Relaxed structures: SnSi2Ge3

In SnSi2Ge3, a fraction x of the Sn atoms was replaced by Pb. Every composition used one cell of 12 atoms with 2 of these sites, and the atoms and the lattice relaxed.

SnSi2Ge3 (C2), relaxed in PBE (VASP):
{"group": "C2", "cell": {"a": 5.791, "b": 17.496, "c": 4.088, "beta": 134.9}, "sites": [["Ge", "2a", 0, 0.3262, 0], ["Ge", "2a", 0, 0.6628, 0], ["Ge", "2b", 0, 0.7451, 0.5], ["Si", "2a", 0, 0.0109, 0], ["Si", "2b", 0, 0.0847, 0.5], ["Sn", "2b", 0, 0.4204, 0.5]]}

PbSi2Ge3 (Imm2), relaxed in PBE (VASP):
{"group": "Imm2", "cell": {"a": 4.11, "b": 4.14, "c": 17.853}, "sites": [["Ge", "2a", 0, 0, 0.3375], ["Ge", "2a", 0, 0, 0.6776], ["Ge", "2b", 0, 0.5, 0.7566], ["Pb", "2b", 0, 0.5, 0.0791], ["Si", "2a", 0, 0, 0.9855], ["Si", "2b", 0, 0.5, 0.4137]]}
